Relaxed structures: Mn4Fe2Pd2CoNi3

In Mn4Fe2Pd2CoNi3, every Fe atom was replaced by Ru or Pt. Each began in the structure of Mn4Fe2Pd2CoNi3, and the atoms and the lattice relaxed within its symmetry.

Mn4Fe2Pd2CoNi3 (I4mm), spin-polarized, relaxed in PBEsol:
{"group": "I4mm", "cell": {"a": 3.896, "c": 19.435}, "sites": [["Co", "2a", 0, 0, 0.0857], ["Fe", "4b", 0, 0.5, 0.0111], ["Mn", "4b", 0, 0.5, 0.1648], ["Mn", "4b", 0, 0.5, 0.3245], ["Ni", "2a", 0, 0, 0.2425], ["Ni", "2a", 0, 0, 0.5885], ["Ni", "2a", 0, 0, 0.7428], ["Pd", "2a", 0, 0, 0.4198], ["Pd", "2a", 0, 0, 0.9197]]}

Mn4Pt2Pd2CoNi3 (I4mm), held on the lattice of Mn4Fe2Pd2CoNi3, spin-polarized, relaxed in PBEsol:
{"group": "I4mm", "cell": {"a": 3.896, "c": 19.435}, "sites": [["Co", "2a", 0, 0, 0.0976], ["Mn", "4b", 0, 0.5, 0.1677], ["Mn", "4b", 0, 0.5, 0.3211], ["Ni", "2a", 0, 0, 0.2425], ["Ni", "2a", 0, 0, 0.5976], ["Ni", "2a", 0, 0, 0.743], ["Pd", "2a", 0, 0, 0.4098], ["Pd", "2a", 0, 0, 0.9099], ["Pt", "4b", 0, 0.5, 0.0109]]}
